Relaxed structures: C16H10ZnN4O2

Hydrostatic pressure was applied to C16H10ZnN4O2. The atoms and the lattice relaxed at each pressure.

C16H10ZnN4O2 (P-1), relaxed in r2SCAN+D3(BJ):
{"group": "P-1", "cell": {"a": 3.759, "b": 8.431, "c": 10.411, "alpha": 80.15, "beta": 80.77, "gamma": 87.11}, "sites": [["C", "2i", 0.1418, 0.9969, 0.1652], ["C", "2i", 0.189, 0.4998, 0.6893], ["C", "2i", 0.1927, 0.0065, 0.298], ["C", "2i", 0.2477, 0.5046, 0.8183], ["C", "2i", 0.2909, 0.3663, 0.6309], ["C", "2i", 0.4163, 0.3767, 0.8873], ["C", "2i", 0.4594, 0.7572, 0.1722], ["C", "2i", 0.4712, 0.2368, 0.6988], ["H", "2i", 0.0142, 0.9093, 0.8876], ["H", "2i", 0.0594, 0.6029, 0.6371], ["H", "2i", 0.1567, 0.6097, 0.8626], ["H", "2i", 0.2445, 0.3607, 0.5318], ["H", "2i", 0.4656, 0.3759, 0.9869], ["N", "2i", 0.2726, 0.8783, 0.1055], ["N", "2i", 0.4075, 0.8944, 0.3576], ["O", "2i", 0.0507, 0.1145, 0.3641], ["Zn", "1f", 0.5, 0, 0.5]]}

C16H10ZnN4O2 (P-1), relaxed in HSE06+D3(BJ):
{"group": "P-1", "cell": {"a": 3.811, "b": 8.44, "c": 10.418, "alpha": 80.5, "beta": 81.31, "gamma": 86.6}, "sites": [["C", "2i", 0.1427, 0.9958, 0.1649], ["C", "2i", 0.1886, 0.4986, 0.69], ["C", "2i", 0.1956, 0.0067, 0.2975], ["C", "2i", 0.2477, 0.504, 0.8186], ["C", "2i", 0.291, 0.3654, 0.6318], ["C", "2i", 0.4171, 0.3769, 0.8869], ["C", "2i", 0.4596, 0.7569, 0.1724], ["C", "2i", 0.4708, 0.2363, 0.6994], ["H", "2i", 0.0124, 0.9104, 0.8879], ["H", "2i", 0.059, 0.6016, 0.6379], ["H", "2i", 0.1573, 0.6091, 0.863], ["H", "2i", 0.2449, 0.36, 0.5327], ["H", "2i", 0.4662, 0.3765, 0.9864], ["N", "2i", 0.2728, 0.8776, 0.1059], ["N", "2i", 0.4089, 0.8953, 0.3565], ["O", "2i", 0.0572, 0.1152, 0.3622], ["Zn", "1f", 0.5, 0, 0.5]]}

C16H10ZnN4O2 (P-1), at 1 GPa, relaxed in r2SCAN+D3(BJ):
{"group": "P-1", "cell": {"a": 3.595, "b": 8.408, "c": 10.356, "alpha": 79.6, "beta": 80.74, "gamma": 86.46}, "sites": [["C", "2i", 0.1516, 0.998, 0.1622], ["C", "2i", 0.1873, 0.514, 0.6876], ["C", "2i", 0.2025, 0.0033, 0.2961], ["C", "2i", 0.246, 0.5154, 0.818], ["C", "2i", 0.2837, 0.3793, 0.6295], ["C", "2i", 0.4113, 0.3831, 0.8885], ["C", "2i", 0.4637, 0.2457, 0.6985], ["C", "2i", 0.4659, 0.7519, 0.171], ["H", "2i", 0.0025, 0.9042, 0.8922], ["H", "2i", 0.0608, 0.6208, 0.6345], ["H", "2i", 0.1579, 0.6217, 0.8619], ["H", "2i", 0.2362, 0.376, 0.5295], ["H", "2i", 0.46, 0.3792, 0.9892], ["N", "2i", 0.2802, 0.8774, 0.1028], ["N", "2i", 0.415, 0.8862, 0.3581], ["O", "2i", 0.0596, 0.1127, 0.3631], ["Zn", "1f", 0.5, 0, 0.5]]}

C16H10ZnN4O2 (P-1), at 1 GPa, relaxed in rVV10:
{"group": "P-1", "cell": {"a": 3.721, "b": 8.313, "c": 10.356, "alpha": 78.63, "beta": 80.71, "gamma": 87.16}, "sites": [["C", "2i", 0.1427, 0.0022, 0.1594], ["C", "2i", 0.1857, 0.5099, 0.6878], ["C", "2i", 0.1984, 0.0101, 0.2929], ["C", "2i", 0.2453, 0.5122, 0.8186], ["C", "2i", 0.2863, 0.3744, 0.6301], ["C", "2i", 0.4152, 0.38, 0.8898], ["C", "2i", 0.4593, 0.7556, 0.1693], ["C", "2i", 0.4692, 0.2409, 0.6999], ["H", "2i", 0.0151, 0.9011, 0.8955], ["H", "2i", 0.0548, 0.6167, 0.6344], ["H", "2i", 0.154, 0.619, 0.8623], ["H", "2i", 0.2383, 0.3704, 0.5298], ["H", "2i", 0.4638, 0.3767, 0.9911], ["N", "2i", 0.2696, 0.8804, 0.1005], ["N", "2i", 0.4102, 0.8927, 0.3555], ["O", "2i", 0.0587, 0.1213, 0.3586], ["Zn", "1f", 0.5, 0, 0.5]]}

C16H10ZnN4O2 (P-1), at 2 GPa, relaxed in r2SCAN+D3(BJ):
{"group": "P-1", "cell": {"a": 3.522, "b": 8.349, "c": 10.282, "alpha": 78.94, "beta": 80.57, "gamma": 86.49}, "sites": [["C", "2i", 0.1545, 0.9981, 0.1598], ["C", "2i", 0.1834, 0.521, 0.6863], ["C", "2i", 0.2059, 0.0015, 0.2946], ["C", "2i", 0.2435, 0.5213, 0.8178], ["C", "2i", 0.2778, 0.3854, 0.6287], ["C", "2i", 0.4076, 0.3866, 0.8896], ["C", "2i", 0.46, 0.2501, 0.6984], ["C", "2i", 0.4693, 0.749, 0.1699], ["H", "2i", 0, 0.9022, 0.8957], ["H", "2i", 0.0572, 0.6296, 0.6325], ["H", "2i", 0.1567, 0.6287, 0.8613], ["H", "2i", 0.2285, 0.383, 0.5281], ["H", "2i", 0.4559, 0.3812, 0.9914], ["N", "2i", 0.2827, 0.8764, 0.1007], ["N", "2i", 0.4172, 0.882, 0.3583], ["O", "2i", 0.0619, 0.1117, 0.3621], ["Zn", "1f", 0.5, 0, 0.5]]}

C16H10ZnN4O2 (P-1), at 2 GPa, relaxed in rVV10:
{"group": "P-1", "cell": {"a": 3.617, "b": 8.306, "c": 10.294, "alpha": 78.38, "beta": 80.37, "gamma": 87.02}, "sites": [["C", "2i", 0.1511, 0.0003, 0.1569], ["C", "2i", 0.183, 0.5184, 0.6857], ["C", "2i", 0.2065, 0.0069, 0.2911], ["C", "2i", 0.2425, 0.5202, 0.8174], ["C", "2i", 0.2799, 0.3816, 0.6287], ["C", "2i", 0.4091, 0.3859, 0.8899], ["C", "2i", 0.4627, 0.2468, 0.6995], ["C", "2i", 0.4662, 0.7505, 0.1688], ["H", "2i", 0.0059, 0.9012, 0.8991], ["H", "2i", 0.054, 0.6265, 0.6313], ["H", "2i", 0.1533, 0.6282, 0.8605], ["H", "2i", 0.2307, 0.378, 0.5279], ["H", "2i", 0.4559, 0.381, 0.9922], ["N", "2i", 0.2767, 0.8768, 0.0987], ["N", "2i", 0.4159, 0.8872, 0.3558], ["O", "2i", 0.0667, 0.1194, 0.3571], ["Zn", "1f", 0.5, 0, 0.5]]}

C16H10ZnN4O2 (P-1), at 2 GPa, relaxed in HSE06+D3(BJ):
{"group": "P-1", "cell": {"a": 3.552, "b": 8.336, "c": 10.267, "alpha": 78.96, "beta": 80.85, "gamma": 86.18}, "sites": [["C", "2i", 0.152, 0.9969, 0.16], ["C", "2i", 0.1805, 0.5208, 0.6873], ["C", "2i", 0.2054, 0.0005, 0.2948], ["C", "2i", 0.2412, 0.5209, 0.8186], ["C", "2i", 0.2772, 0.3859, 0.6292], ["C", "2i", 0.4074, 0.3866, 0.8898], ["C", "2i", 0.4603, 0.2505, 0.6989], ["C", "2i", 0.4688, 0.7486, 0.17], ["H", "2i", 0.0037, 0.9036, 0.8953], ["H", "2i", 0.0521, 0.6294, 0.6338], ["H", "2i", 0.1533, 0.6279, 0.8625], ["H", "2i", 0.2282, 0.3839, 0.5285], ["H", "2i", 0.4558, 0.3811, 0.9917], ["N", "2i", 0.2808, 0.876, 0.1011], ["N", "2i", 0.4174, 0.8818, 0.3576], ["O", "2i", 0.0642, 0.1108, 0.3615], ["Zn", "1f", 0.5, 0, 0.5]]}

C16H10ZnN4O2 (P-1), at 3 GPa, relaxed in r2SCAN+D3(BJ):
{"group": "P-1", "cell": {"a": 3.47, "b": 8.291, "c": 10.228, "alpha": 78.28, "beta": 80.49, "gamma": 86.63}, "sites": [["C", "2i", 0.1558, 0.9987, 0.1585], ["C", "2i", 0.1797, 0.5264, 0.6858], ["C", "2i", 0.2075, 0.9998, 0.294], ["C", "2i", 0.2414, 0.5252, 0.818], ["C", "2i", 0.2728, 0.3904, 0.6281], ["C", "2i", 0.4059, 0.3887, 0.8906], ["C", "2i", 0.4579, 0.2535, 0.6983], ["C", "2i", 0.4703, 0.7471, 0.1691], ["H", "2i", 0.001, 0.0998, 0.1023], ["H", "2i", 0.0514, 0.6361, 0.6316], ["H", "2i", 0.1547, 0.6329, 0.8614], ["H", "2i", 0.221, 0.3887, 0.5272], ["H", "2i", 0.4546, 0.3815, 0.9931], ["N", "2i", 0.2824, 0.8762, 0.0994], ["N", "2i", 0.4179, 0.8784, 0.3589], ["O", "2i", 0.0642, 0.1107, 0.3617], ["Zn", "1f", 0.5, 0, 0.5]]}

C16H10ZnN4O2 (P-1), at 3 GPa, relaxed in rVV10:
{"group": "P-1", "cell": {"a": 3.59, "b": 8.22, "c": 10.229, "alpha": 77.58, "beta": 80.31, "gamma": 87.55}, "sites": [["C", "2i", 0.1482, 0.0018, 0.1555], ["C", "2i", 0.1799, 0.5208, 0.6854], ["C", "2i", 0.2058, 0.0072, 0.2901], ["C", "2i", 0.242, 0.5219, 0.8177], ["C", "2i", 0.2769, 0.3838, 0.6284], ["C", "2i", 0.4104, 0.3861, 0.8912], ["C", "2i", 0.4637, 0.2481, 0.6994], ["C", "2i", 0.4638, 0.7503, 0.168], ["H", "2i", 0.0108, 0.8991, 0.901], ["H", "2i", 0.0463, 0.6294, 0.6308], ["H", "2i", 0.1515, 0.6302, 0.8607], ["H", "2i", 0.224, 0.3801, 0.5275], ["H", "2i", 0.4585, 0.3803, 0.9941], ["N", "2i", 0.2722, 0.8776, 0.0975], ["N", "2i", 0.4146, 0.886, 0.3559], ["O", "2i", 0.0662, 0.1201, 0.3561], ["Zn", "1f", 0.5, 0, 0.5]]}

C16H10ZnN4O2 (P-1), at 3 GPa, relaxed in HSE06+D3(BJ):
{"group": "P-1", "cell": {"a": 3.484, "b": 8.292, "c": 10.212, "alpha": 78.37, "beta": 80.7, "gamma": 86.27}, "sites": [["C", "2i", 0.1545, 0.9973, 0.1581], ["C", "2i", 0.177, 0.5265, 0.6862], ["C", "2i", 0.2079, 0.999, 0.2937], ["C", "2i", 0.2391, 0.5254, 0.8183], ["C", "2i", 0.2723, 0.3911, 0.6284], ["C", "2i", 0.4049, 0.3892, 0.8907], ["C", "2i", 0.4574, 0.254, 0.6988], ["C", "2i", 0.4708, 0.7464, 0.1691], ["H", "2i", 0.0015, 0.9016, 0.8979], ["H", "2i", 0.0478, 0.6363, 0.6321], ["H", "2i", 0.1519, 0.633, 0.862], ["H", "2i", 0.2214, 0.3897, 0.5273], ["H", "2i", 0.4533, 0.3821, 0.9933], ["N", "2i", 0.2828, 0.8757, 0.0994], ["N", "2i", 0.4193, 0.8783, 0.3577], ["O", "2i", 0.066, 0.11, 0.3606], ["Zn", "1f", 0.5, 0, 0.5]]}
